Relaxed structures: LaYO3

In LaYO3, every Y atom was replaced by Sc, Fe or Lu. Each began in the structure of LaYO3, and the atoms and the lattice relaxed within its symmetry.

LaYO3 (Pnma), relaxed in PBE (VASP):
{"group": "Pnma", "cell": {"a": 6.105, "b": 8.586, "c": 5.901}, "sites": [["La", "4c", 0.0478, 0.75, 0.5161], ["O", "4c", 0.0612, 0.25, 0.8687], ["O", "8d", 0.194, 0.0702, 0.3077], ["Y", "4a", 0, 0, 0]]}

LaFeO3 (Pnma), spin-polarized, not the ground state, relaxed in PBE (VASP):
{"group": "Pnma", "cell": {"a": 5.52, "b": 7.792, "c": 5.513}, "sites": [["Fe", "4a", 0, 0, 0], ["La", "4c", 0.0313, 0.75, 0.5055], ["O", "4c", 0.0085, 0.25, 0.936], ["O", "8d", 0.2199, 0.0339, 0.2792]]}

LaLuO3 (Pnma), relaxed in PBE (VASP):
{"group": "Pnma", "cell": {"a": 6.05, "b": 8.454, "c": 5.85}, "sites": [["La", "4c", 0.0488, 0.75, 0.5151], ["Lu", "4a", 0, 0, 0], ["O", "4c", 0.0542, 0.25, 0.8758], ["O", "8d", 0.1956, 0.0661, 0.3061]]}

LaScO3 (Pnma), held on the lattice of LaYO3, relaxed in PBE (VASP):
{"group": "Pnma", "cell": {"a": 6.105, "b": 8.586, "c": 5.901}, "sites": [["La", "4c", 0.0501, 0.75, 0.5193], ["O", "4c", 0.0444, 0.25, 0.8876], ["O", "8d", 0.2076, 0.0618, 0.2885], ["Sc", "4a", 0, 0, 0]]}
